Relaxed structures: Mn3Au4

In Mn3Au4, one Mn atom in 15 (14-fold site) was replaced by Ti or V. All runs used one cell of 35 atoms, in which the atoms and the lattice relaxed.

Mn3Au4 (I4/mmm), spin-polarized, not the ground state, relaxed in r2SCAN:
{"group": "I4/mmm", "cell": {"a": 3.443, "c": 19.989}, "sites": [["Au", "4e", 0, 0, 0.1518], ["Au", "4e", 0, 0, 0.4306], ["Mn", "2a", 0, 0, 0], ["Mn", "4e", 0, 0, 0.2928]]}

Ti substituting for Mn (14-fold site) in Mn3Au4 (I4/mmm), 1 in 15, spin-polarized, not the ground state, relaxed in PBEsol:
{"group": "I4/m", "cell": {"a": 7.419, "c": 20.018}, "sites": [["Au", "4e", 0, 0, 0.1481], ["Au", "4e", 0, 0, 0.4302], ["Au", "16i", 0.0993, 0.2999, 0.3496], ["Au", "16i", 0.1005, 0.3012, 0.0698], ["Mn", "4e", 0, 0, 0.2869], ["Mn", "8h", 0.0999, 0.299, 0.5], ["Mn", "16i", 0.0995, 0.2977, 0.213], ["Ti", "2a", 0, 0, 0]]}

Ti substituting for Mn (14-fold site) in Mn3Au4 (I4/mmm), 1 in 15, spin-polarized, not the ground state, relaxed in r2SCAN:
{"group": "I4/m", "cell": {"a": 7.712, "c": 19.958}, "sites": [["Au", "4e", 0, 0, 0.1497], ["Au", "4e", 0, 0, 0.4304], ["Au", "16i", 0.0983, 0.2998, 0.3479], ["Au", "16i", 0.0999, 0.2975, 0.0694], ["Mn", "4e", 0, 0, 0.2925], ["Mn", "8h", 0.098, 0.2994, 0.5], ["Mn", "16i", 0.0992, 0.2986, 0.2073], ["Ti", "2a", 0, 0, 0]]}

V substituting for Mn (14-fold site) in Mn3Au4 (I4/mmm), 1 in 15, spin-polarized, not the ground state, relaxed in PBEsol:
{"group": "I4/m", "cell": {"a": 7.417, "c": 20.004}, "sites": [["Au", "4e", 0, 0, 0.1485], ["Au", "4e", 0, 0, 0.4303], ["Au", "16i", 0.0987, 0.3004, 0.3497], ["Au", "16i", 0.1005, 0.2997, 0.0697], ["Mn", "4e", 0, 0, 0.287], ["Mn", "8h", 0.1, 0.3002, 0.5], ["Mn", "16i", 0.0999, 0.2975, 0.2129], ["V", "2a", 0, 0, 0]]}

V substituting for Mn (14-fold site) in Mn3Au4 (I4/mmm), 1 in 15, spin-polarized, not the ground state, relaxed in r2SCAN:
{"group": "I4/m", "cell": {"a": 7.701, "c": 19.988}, "sites": [["Au", "4e", 0, 0, 0.1503], ["Au", "4e", 0, 0, 0.4306], ["Au", "16i", 0.0994, 0.2998, 0.3479], ["Au", "16i", 0.1006, 0.3005, 0.0694], ["Mn", "4e", 0, 0, 0.2926], ["Mn", "8h", 0.1003, 0.3004, 0.5], ["Mn", "16i", 0.0995, 0.2992, 0.2072], ["V", "2a", 0, 0, 0]]}
